Relaxed structures: InGa2P3

In InGa2P3, every P atom was replaced by As or Sb. Each began in the structure of InGa2P3, and the atoms and the lattice relaxed within its symmetry.

InGa2P3 (C2/m), relaxed in r2SCAN+D4:
{"group": "C2/m", "cell": {"a": 13.277, "b": 3.914, "c": 11.223, "beta": 116.03}, "sites": [["Ga", "4i", 0.0676, 0, 0.8511], ["Ga", "4i", 0.0826, 0.5, 0.4751], ["In", "4i", 0.2465, 0, 0.8112], ["P", "4i", 0.0701, 0.5, 0.9732], ["P", "4i", 0.0912, 0, 0.3565], ["P", "4i", 0.2454, 0, 0.3285]]}

InGa2As3 (C2/m), relaxed in r2SCAN:
{"group": "C2/m", "cell": {"a": 13.842, "b": 4.1, "c": 11.723, "beta": 115.87}, "sites": [["As", "4i", 0.0752, 0.5, 0.9723], ["As", "4i", 0.0859, 0, 0.3575], ["As", "4i", 0.2499, 0, 0.3266], ["Ga", "4i", 0.0717, 0, 0.8506], ["Ga", "4i", 0.0797, 0.5, 0.4763], ["In", "4i", 0.2448, 0, 0.8114]]}

InGa2As3 (C2/m), relaxed in PBEsol:
{"group": "C2/m", "cell": {"a": 13.808, "b": 4.088, "c": 11.69, "beta": 115.88}, "sites": [["As", "4i", 0.0757, 0.5, 0.9726], ["As", "4i", 0.0858, 0, 0.3575], ["As", "4i", 0.2497, 0.5, 0.6735], ["Ga", "4i", 0.0719, 0, 0.8507], ["Ga", "4i", 0.0794, 0.5, 0.4761], ["In", "4i", 0.2447, 0, 0.8115]]}

InGa2Sb3 (C2/m), relaxed in PBEsol:
{"group": "C2/m", "cell": {"a": 14.759, "b": 4.417, "c": 12.541, "beta": 115.5}, "sites": [["Ga", "4i", 0.074, 0.5, 0.4776], ["Ga", "4i", 0.079, 0, 0.8496], ["In", "4i", 0.2412, 0, 0.8132], ["Sb", "4i", 0.079, 0, 0.3589], ["Sb", "4i", 0.0822, 0.5, 0.9709], ["Sb", "4i", 0.2437, 0.5, 0.6761]]}

InGa2Sb3 (C2/m), relaxed in r2SCAN+D4:
{"group": "C2/m", "cell": {"a": 14.75, "b": 4.418, "c": 12.545, "beta": 115.46}, "sites": [["Ga", "4i", 0.0741, 0.5, 0.4778], ["Ga", "4i", 0.0788, 0, 0.8495], ["In", "4i", 0.2412, 0, 0.8132], ["Sb", "4i", 0.079, 0, 0.359], ["Sb", "4i", 0.0819, 0.5, 0.9707], ["Sb", "4i", 0.244, 0.5, 0.6761]]}

InGa2As3 (C2/m), held on the lattice of InGa2P3, relaxed in r2SCAN:
{"group": "C2/m", "cell": {"a": 13.324, "b": 3.932, "c": 11.266, "beta": 116.0}, "sites": [["As", "4i", 0.0759, 0.5, 0.9725], ["As", "4i", 0.0853, 0, 0.3578], ["As", "4i", 0.2495, 0.5, 0.6722], ["Ga", "4i", 0.0716, 0, 0.851], ["Ga", "4i", 0.0783, 0.5, 0.4755], ["In", "4i", 0.2436, 0, 0.8119]]}

InGa2As3 (C2/m), held on the lattice of InGa2P3, relaxed in PBEsol:
{"group": "C2/m", "cell": {"a": 13.274, "b": 3.917, "c": 11.218, "beta": 116.0}, "sites": [["As", "4i", 0.0774, 0.5, 0.9745], ["As", "4i", 0.0845, 0, 0.3563], ["As", "4i", 0.2481, 0.5, 0.6705], ["Ga", "4i", 0.0724, 0, 0.8527], ["Ga", "4i", 0.0769, 0.5, 0.4734], ["In", "4i", 0.2424, 0, 0.8101]]}
